Relaxed structures: HfTiH4

Films of HfTiH4 with (11-20) faces were cut to different thicknesses. Each has the bulk's composition, and bare surfaces. Indices refer to the conventional cell of the ordered crystal (R-3m). On the cubic axes of the simpler crystal in which Ti and Hf aren't told apart, (11-20) is of the type {110}. The in-plane lattice was held at the bulk's, and all atoms relaxed.

The (11-20) surface of HfTiH4 (R-3m), 4.9 Å film, relaxed in PBE (GPAW):
18
Lattice="5.4734 -0.0004 0 -1.9909 5.3604 0 0 0 16.2976" pbc="T T F"
H 2.694 2.029 6.403
H 0.788 3.331 6.403
H 4.61 0.743 6.473
H -1.127 4.617 6.473
Hf 2.737 0 6.709
Ti -0.995 2.68 6.841
Ti 0 0 8.149
H 1.693 0.716 8.149
H -0.035 1.874 8.149
Hf 1.741 2.68 8.149
H 3.517 3.486 8.149
H 1.79 4.644 8.149
Ti -0.995 2.68 9.456
Hf 2.737 0 9.589
H 4.61 0.743 9.824
H -1.127 4.617 9.824
H 2.694 2.029 9.894
H 0.788 3.331 9.894

The (11-20) surface of HfTiH4 (R-3m), 6.6 Å film, relaxed in PBE (GPAW):
24
Lattice="5.4734 -0.0004 0 -1.9909 5.3604 0 0 0 17.9463" pbc="T T F"
H 4.597 0.774 6.424
H 2.726 2.019 6.373
H 0.756 3.341 6.373
H -1.115 4.586 6.424
Hf 2.737 0 6.657
Ti -0.995 2.68 6.861
Ti 0 0 8
Hf 1.741 2.68 8.032
H 1.792 0.648 8.187
H 1.69 4.712 8.187
H -0.119 1.963 8.275
H 3.602 3.397 8.275
H 4.597 0.717 9.671
H -1.115 4.643 9.671
H 2.686 2.031 9.759
H 0.797 3.329 9.759
Hf 2.737 0 9.915
Ti -0.995 2.68 9.946
Ti 0 0 11.085
Hf 1.741 2.68 11.29
H -0.119 1.906 11.522
H 3.602 3.454 11.522
H 1.752 0.661 11.573
H 1.731 4.699 11.573

The (11-20) surface of HfTiH4 (R-3m), 8.2 Å film, relaxed in PBE (GPAW):
30
Lattice="5.4734 -0.0004 0 -1.9909 5.3604 0 0 0 19.5951" pbc="T T F"
H 2.724 2.019 6.405
H 0.759 3.341 6.405
H 4.604 0.765 6.486
H -1.122 4.595 6.486
Hf 2.737 0 6.711
Ti -0.995 2.68 6.902
Ti 0 0 8.087
Hf 1.741 2.68 8.076
H 1.74 0.686 8.195
H 1.742 4.674 8.195
H -0.084 1.922 8.281
H 3.567 3.438 8.281
Hf 2.737 0 9.798
H 4.641 0.668 9.798
H 2.652 2.047 9.798
Ti -0.995 2.68 9.798
H 0.831 3.313 9.798
H -1.159 4.692 9.798
H -0.084 1.922 11.314
H 3.567 3.438 11.314
H 1.74 0.686 11.4
H 1.742 4.674 11.4
Ti 0 0 11.508
Hf 1.741 2.68 11.519
Ti -0.995 2.68 12.694
Hf 2.737 0 12.884
H 4.604 0.765 13.109
H -1.122 4.595 13.109
H 2.724 2.019 13.19
H 0.759 3.341 13.19

The (11-20) surface of HfTiH4 (R-3m), 9.9 Å film, relaxed in PBE (GPAW):
36
Lattice="5.4734 -0.0004 0 -1.9909 5.3604 0 0 0 21.2439" pbc="T T F"
H 2.727 2.024 6.395
H 0.756 3.336 6.395
H 4.605 0.773 6.469
H -1.123 4.587 6.469
Hf 2.737 0 6.657
Ti -0.995 2.68 6.912
Ti 0 0 8.071
Hf 1.741 2.68 8.066
H 1.764 0.669 8.169
H 1.718 4.691 8.169
H -0.096 1.935 8.301
H 3.579 3.425 8.301
Hf 2.737 0 9.812
H 4.621 0.695 9.794
H 2.682 2.026 9.793
H 0.801 3.334 9.793
H -1.139 4.665 9.794
Ti -0.995 2.68 9.857
Ti 0 0 11.387
Hf 1.741 2.68 11.432
H 1.796 0.654 11.45
H -0.143 1.985 11.45
H 3.626 3.375 11.45
H 1.686 4.706 11.45
H 4.574 0.745 12.943
H -1.092 4.615 12.943
H 2.714 2.011 13.075
H 0.769 3.349 13.075
Hf 2.737 0 13.178
Ti -0.995 2.68 13.173
Ti 0 0 14.332
Hf 1.741 2.68 14.587
H 1.751 0.656 14.849
H -0.127 1.907 14.775
H 3.61 3.453 14.775
H 1.731 4.704 14.849
